Relaxed structures: Li3N

Films of Li3N with (10-10) faces were cut to different thicknesses. Each has the bulk's composition, and bare surfaces. The in-plane lattice was held at the bulk's, and all atoms relaxed.

The (10-10) surface of Li3N (P6/mmm), 9.4 Å film, relaxed in PBEsol (VASP):
12
Lattice="3.6091 0 0 0 3.8493 0 0 0 21.3349" pbc="T T F"
Li 0 0 6.487
N 1.805 0 7.535
Li 1.805 1.925 7.476
Li 0 0 8.581
Li 1.805 0 9.626
N 0 0 10.667
Li 0 1.925 10.667
Li 1.805 0 11.709
Li 0 0 12.754
N 1.805 0 13.8
Li 1.805 1.925 13.859
Li 0 0 14.848

The (10-10) surface of Li3N (P6/mmm), 12.5 Å film, relaxed in PBEsol (VASP):
16
Lattice="3.6091 0 0 0 3.8493 0 0 0 24.4605" pbc="T T F"
Li 0 0 6.48
N 1.805 0 7.53
Li 1.805 1.925 7.473
Li 0 0 8.575
Li 1.805 0 9.622
N 0 0 10.663
Li 0 1.925 10.657
Li 1.805 0 11.708
Li 0 0 12.752
N 1.805 0 13.797
Li 1.805 1.925 13.804
Li 0 0 14.839
Li 1.805 0 15.885
N 0 0 16.93
Li 0 1.925 16.988
Li 1.805 0 17.98

The (10-10) surface of Li3N (P6/mmm), 15.6 Å film, relaxed in PBEsol (VASP):
20
Lattice="3.6091 0 0 0 3.8493 0 0 0 27.5861" pbc="T T F"
Li 0 0 6.485
N 1.805 0 7.534
Li 1.805 1.925 7.476
Li 0 0 8.579
Li 1.805 0 9.626
N 0 0 10.666
Li 0 1.925 10.659
Li 1.805 0 11.71
Li 0 0 12.751
N 1.805 0 13.793
Li 1.805 1.925 13.793
Li 0 0 14.836
Li 1.805 0 15.876
N 0 0 16.92
Li 0 1.925 16.927
Li 1.805 0 17.96
Li 0 0 19.007
N 1.805 0 20.052
Li 1.805 1.925 20.111
Li 0 0 21.101
